BaInCrO4 (P-6)

The starting structure is that of BaSr2In6O12 (P3), with the In on one of its sites replaced by Cr, and Sr replaced by Ba.

VASP relaxed the atoms and the lattice in PBE+U, with PBE PAW potentials (O, Cr_pv, In_d, Ba_sv_GW), a 520 eV cutoff, Gaussian smearing of 0.05 eV, U = 3.7 eV on Cr d and 3×3×7 k-points along the computed cell's own vectors. r2SCAN was run once at that geometry, with no U, from the same starting spins. Its potential for Cr has the 3p shell in the core. The spins are collinear and spin–orbit coupling is left out, so no moment has an orbital part. An atom's moment is the part within a sphere round it, so the atoms' moments needn't add up to the cell's. In a test, such moments on V to Ni lay typically 0.2 to 0.4 μB from measured ordered moments. In a test, a search of spin orders like the one below ended with antiparallel spins for three in four known antiferromagnets, and with parallel ones for seven in eight ferromagnets.

Computing times, on virtual CPUs of a shared Intel Xeon server
Method | k-points | Work | Runs | Total CPU time
PBE+U (VASP) | 3×3×7 | 1 cell of 21 atoms, relaxed | 5 | 2.3 h
r2SCAN (VASP) | 3×3×7 | 1 cell of 21 atoms, fixed geometry | 1 | 60 min
A total includes any relaxation, mostly from another method's geometry, and further runs for band edges, spin states, other properties or references, whose cells and meshes can differ.

The PBE+U formation energy is against the pure elements, each relaxed by the same method but with no U on Cr. It includes the fitted corrections of Wang et al. (2021) that the Materials Project uses: −0.687 eV for each O and −1.999 eV for each Cr. In a test on known compounds, such values lay typically 0.05 eV per atom from measured enthalpies, and over 0.18 in one case of ten. It doesn't show whether the crystal is stable against other compounds.

Property | Method and value
Net spin moment of the 21-atom cell | PBE+U gives 3.00 μB, r2SCAN gives 3.00 μB
Formation energy | PBE+U gives −2.343 eV/atom
Volume | PBE+U gives 13.46 Å³ per atom

In PBE+U the state given has antiparallel spins that don't cancel, and a gap at the computed k-points. Its spins started with sizes of 4 μB on Cr. The crystal was first relaxed from a start with parallel spins, and one other pattern of signs was then tried at that geometry. That lay 1 meV per atom of Cr below the first state, so it was relaxed in its turn and is the one given. The first had parallel spins, with a net moment of 9.00 μB for this cell. So small a difference leaves the true order open. The relaxation kept the symmetry of the atoms and their starting spins. Any distortions of under 0.02 Å were then averaged out. The crystal started in the space group P3 and ended in P-6. That change may belong to this one state at 0 K, and need not be seen in a sample.

The crystal is hexagonal (P-6). Its 21-atom cell in fractional coordinates:
a, b, c = 9.974, 9.974, 3.282 Å; α, β, γ = 90°, 90°, 120°
O 0.7087 0.5491 0.2549
O 0.8404 0.2913 0.2549
O 0.4509 0.1596 0.2549
O 0.9167 0.7658 0.7549
O 0.8491 0.0833 0.7549
O 0.2342 0.1509 0.7549
O 0.6552 0.7801 0.2549
O 0.1248 0.3448 0.2549
O 0.2199 0.8752 0.2549
O 0.0566 0.5591 0.7549
O 0.5025 0.9434 0.7549
O 0.4409 0.4975 0.7549
Cr 0.338 0.0172 0.7549
Cr 0.6792 0.662 0.7549
Cr 0.9828 0.3208 0.7549
In 0.3354 0.3231 0.2549
In 0.9877 0.6646 0.2549
In 0.6769 0.0123 0.2549
Ba 0 0 0.2549
Ba 0.6667 0.3333 0.7549
Ba 0.3333 0.6667 0.2549

Spin moments in μB, in the same order of atoms:
PBE+U: −0.06 0.06 −0.06 −0.02 0.02 −0.02 −0.02 0.02 −0.02 0.01 −0.02 −0.01 2.98 2.98 −2.98 0.01 0.01 0.00 0.00 0.00 0.00
r2SCAN: −0.05 0.05 −0.05 −0.01 0.01 −0.01 0.00 0.00 0.00 0.01 −0.01 0.00 2.92 2.92 −2.92 0.02 0.01 −0.01 0.00 0.00 0.00